Tetragonal YScTa from first principles

YScTa was built from YScZr (I4mm) by replacing Zr by Ta.

PBEsol: plane-wave DFT (our DFT code), gave the structure
SevenNet-l3i5: machine-learned potential, relaxed for itself

Computing times, on virtual CPUs of a shared AMD EPYC server
Method | k-points | One run
PBEsol (our DFT code) | 10×10×10 | 20 s on 1 CPU
r2SCAN (our DFT code) | 10×10×10 | 37 s on 1 CPU
MS-PBEl (VASP) | 10×10×10 | not given
HSE06 (our DFT code) | 8×8×8 | 63 s on 2 CPUs
RPA@r2SCAN (VASP) | n/a | not given
SevenNet-l3i5 | n/a | under 1 s on 1 CPU
One run is the wall time to compute the 3-atom cell from scratch, at fixed geometry with those k-points, plus any analysis of its bands, orbitals and charges, which differs between methods. The RPA's time for a cell covers about twenty starts of its program, on the primitive cell and several k-meshes, which count as one run.

A machine-learned potential finds that this structure, once disturbed, distorts and gains at least 53 meV per atom. The plasma energy is the unscreened one, from the bands' slopes on the Fermi surface, which was sampled on a fine grid of its own, and not on the k-mesh. It is not the plasmon's energy, which is shifted by transitions between bands. Among metals that have been measured, Drude fits to optical data mostly come within 10% of such values for simple and noble metals. They are up to about 40% lower for transition metals and their compounds, and lower still for strongly correlated ones. The mean over directions is a root mean square. Spin-orbit coupling can matter with Ta: in tests on metals with 5d elements, it lowered the plasma energy by 5% typically and 17% at most. The product ρλ of resistivity and mean free path follows from the Fermi surface alone, which was sampled on a fine grid of its own, and not on the k-mesh. It assumes one mean free path λ for all electrons, and gives neither ρ nor λ by itself. The smaller it is, the less resistivity a thin film's or wire's surfaces add. As a guide to real films it is rough: among metals that have been measured, fits to resistivity against thickness match it for some, and are larger for most, at times tenfold. The mean over directions is a harmonic one. Spin-orbit coupling can matter with Ta: in tests on W and Pt, it raised ρλ by 10 to 25%.

The crystal is tetragonal (I4mm). Its primitive cell in fractional coordinates:
a, b, c = 3.083, 3.083, 7.635 Å; α, β, γ = 101.65°, 78.35°, 90°
Sc 0.3066 0.6934 0.3869
Y 0.0087 0.9913 0.9827
Ta 0.6671 0.3329 0.6658

Property | Method and value
Formation energy (eV/atom) | PBEsol gives 0.237, SevenNet-l3i5 gives 0.274
Volume per atom (Å³) | PBEsol gives 23.19, SevenNet-l3i5 gives 23.48
Drude plasma energy (mean over directions), in eV | PBEsol gives 3.40
Resistivity times mean free path, ρλ (mean over directions), in 10⁻¹⁶ Ω m² | PBEsol gives 13.9

It has no band gap in PBEsol, and the states at the Fermi level are mainly Y d, Ta d and Sc d. It has none in HSE06 either.

At 0 K, PBEsol finds no imaginary vibration at the zone centre, though SevenNet-l3i5 finds a vibration that is very soft or unstable. In PBEsol it is unstable against its elements. The RPA's numerical error is about 5 meV per atom in a crystal with a clear gap and 15 in one without, or at times three times that, so it doesn't resolve smaller differences. In RPA@r2SCAN (VASP), at the PBEsol geometry and so with some strain energy, this crystal's formation energy from the elements is 0.280 eV/atom.